Relaxed structures: Mo3VS6Se2

In Mo3VS6Se2, one S atom in 18 (site 2 of 3) was replaced by Cl or Sb. All runs used one cell of 36 atoms, in which the atoms and the lattice relaxed.

Mo3VS6Se2 (P-6m2), spin-polarized, relaxed in rVV10:
{"group": "P-6m2", "cell": {"a": 3.248, "c": 25.088}, "sites": [["Mo", "1b", 0, 0, 0.5], ["Mo", "2i", "2/3", "1/3", 0.2536], ["S", "2g", 0, 0, 0.1911], ["S", "2g", 0, 0, 0.316], ["S", "2i", "2/3", "1/3", 0.4376], ["Se", "2i", "2/3", "1/3", 0.0655], ["V", "1a", 0, 0, 0]]}

Cl substituting for S (site 2 of 3) in Mo3VS6Se2 (P-6m2), 1 in 18, spin-polarized, relaxed in rVV10:
{"group": "P31m", "cell": {"a": 5.635, "c": 25.021}, "sites": [["Cl", "1a", 0, 0, 0.6811], ["Mo", "1a", 0, 0, 0.5001], ["Mo", "2b", "1/3", "2/3", 0.5001], ["Mo", "3c", 0, 0.6556, 0.7478], ["Mo", "3c", 0, 0.6667, 0.2533], ["S", "1a", 0, 0, 0.1907], ["S", "1a", 0, 0, 0.3158], ["S", "1a", 0, 0, 0.8077], ["S", "2b", "1/3", "2/3", 0.1907], ["S", "2b", "1/3", "2/3", 0.3158], ["S", "2b", "1/3", "2/3", 0.6849], ["S", "2b", "1/3", "2/3", 0.8113], ["S", "3c", 0, 0.6664, 0.5626], ["S", "3c", 0, 0.6666, 0.4375], ["Se", "3c", 0, 0.6665, 0.065], ["Se", "3c", 0, 0.6669, 0.934], ["V", "1a", 0, 0, 0.9996], ["V", "2b", "1/3", "2/3", 0.9995]]}

Cl substituting for S (site 2 of 3) in Mo3VS6Se2 (P-6m2), 1 in 18, spin-polarized, relaxed in r2SCAN+rVV10 (doubtful):
{"group": "P31m", "cell": {"a": 5.561, "c": 25.051}, "sites": [["Cl", "1a", 0, 0, 0.6821], ["Mo", "1a", 0, 0, 0.4999], ["Mo", "2b", "1/3", "2/3", 0.4999], ["Mo", "3c", 0, 0.6559, 0.7479], ["Mo", "3c", 0, 0.6667, 0.2531], ["S", "1a", 0, 0, 0.1914], ["S", "1a", 0, 0, 0.3147], ["S", "1a", 0, 0, 0.8071], ["S", "2b", "1/3", "2/3", 0.1914], ["S", "2b", "1/3", "2/3", 0.3147], ["S", "2b", "1/3", "2/3", 0.6858], ["S", "2b", "1/3", "2/3", 0.8103], ["S", "3c", 0, 0.6665, 0.5615], ["S", "3c", 0, 0.6666, 0.4382], ["Se", "3c", 0, 0.6665, 0.0642], ["Se", "3c", 0, 0.6669, 0.9355], ["V", "1a", 0, 0, 0.9999], ["V", "2b", "1/3", "2/3", 0.9998]]}

Sb substituting for S (site 2 of 3) in Mo3VS6Se2 (P-6m2), 1 in 18, spin-polarized, relaxed in rVV10:
{"group": "P31m", "cell": {"a": 5.646, "c": 25.319}, "sites": [["Mo", "1a", 0, 0, 0.4956], ["Mo", "2b", "1/3", "2/3", 0.4953], ["Mo", "3c", 0, 0.6606, 0.7541], ["Mo", "3c", 0, 0.6667, 0.2517], ["S", "1a", 0, 0, 0.19], ["S", "1a", 0, 0, 0.3134], ["S", "1a", 0, 0, 0.8124], ["S", "2b", "1/3", "2/3", 0.19], ["S", "2b", "1/3", "2/3", 0.3134], ["S", "2b", "1/3", "2/3", 0.692], ["S", "2b", "1/3", "2/3", 0.8161], ["S", "3c", 0, 0.6658, 0.5572], ["S", "3c", 0, 0.667, 0.4337], ["Sb", "1a", 0, 0, 0.6727], ["Se", "3c", 0, 0.6665, 0.0661], ["Se", "3c", 0, 0.667, 0.9366], ["V", "1a", 0, 0, 0.0014], ["V", "2b", "1/3", "2/3", 0.0012]]}

Sb substituting for S (site 2 of 3) in Mo3VS6Se2 (P-6m2), 1 in 18, spin-polarized, relaxed in r2SCAN+rVV10 (doubtful):
{"group": "P31m", "cell": {"a": 5.573, "c": 25.292}, "sites": [["Mo", "1a", 0, 0, 0.4962], ["Mo", "2b", "1/3", "2/3", 0.4958], ["Mo", "3c", 0, 0.6604, 0.7539], ["Mo", "3c", 0, 0.6667, 0.2517], ["S", "1a", 0, 0, 0.1907], ["S", "1a", 0, 0, 0.3126], ["S", "1a", 0, 0, 0.8115], ["S", "2b", "1/3", "2/3", 0.1907], ["S", "2b", "1/3", "2/3", 0.3126], ["S", "2b", "1/3", "2/3", 0.6926], ["S", "2b", "1/3", "2/3", 0.8152], ["S", "3c", 0, 0.6657, 0.5569], ["S", "3c", 0, 0.6671, 0.435], ["Sb", "1a", 0, 0, 0.6741], ["Se", "3c", 0, 0.6665, 0.0647], ["Se", "3c", 0, 0.667, 0.9373], ["V", "1a", 0, 0, 0.001], ["V", "2b", "1/3", "2/3", 0.0009]]}
